Relaxed structures: Y2InN3

One point defect at a time was put into Y2InN3: Y vacancy; In vacancy. The perfect cell has 30 atoms. Its lattice was held, and the atoms relaxed.

A neutral Y vacancy in Y2InN3 (Immm), 30-atom cell, spin-polarized, relaxed in PBE (VASP):
29
Lattice="-5.161 -2.4412 -5.0819 -5.161 -2.4412 5.0819 -6.8813 4.8824 0" pbc="T T T"
Y -6.873 -0.079 -3.404
Y -10.331 0.079 -3.404
N -6.889 -2.479 -3.322
N -10.314 2.479 -3.322
Y -8.679 -2.528 -1.748
N -12.019 0.021 -1.694
N -8.602 0 -1.699
N -5.185 -0.021 -1.694
Y -8.525 2.528 -1.748
Y -5.161 -2.441 -1.503
N -7.042 -2.423 -0.098
N -10.162 2.423 -0.098
N -10.341 -2.503 -0.016
In -6.881 -0.057 0.004
In -3.519 -0.055 0.038
In -13.684 0.055 0.038
In -10.322 0.057 0.004
N -6.862 2.503 -0.016
N -12.016 -0.163 1.642
N -5.187 0.163 1.642
Y -8.56 -2.455 1.661
N -8.602 0 1.701
Y -8.643 2.455 1.661
Y -6.861 -0.056 3.352
Y -10.342 0.056 3.352
N -7.031 -2.416 3.533
N -10.172 2.416 3.533
In -5.161 -2.441 5.028
N -8.602 0 5.061

A neutral In vacancy in Y2InN3 (Immm), 30-atom cell, spin-polarized, relaxed in PBE (VASP):
{"group": "C2/m", "cell": {"a": 11.418, "b": 10.164, "c": 8.437, "beta": 119.33}, "sites": [["In", "4i", 0.099, 0.5, 0.3962], ["In", "4i", 0.1966, 0, 0.8049], ["N", "2c", 0, 0, 0.5], ["N", "4h", 0, 0.3289, 0.5], ["N", "4i", 0.1018, 0.5, 0.9005], ["N", "4i", 0.2141, 0, 0.3257], ["N", "8j", 0.1051, 0.1796, 0.8932], ["N", "8j", 0.1978, 0.3298, 0.2975], ["Y", "4g", 0, 0.3318, 0], ["Y", "8j", 0.0975, 0.1651, 0.3965], ["Y", "8j", 0.2053, 0.3369, 0.8009]]}
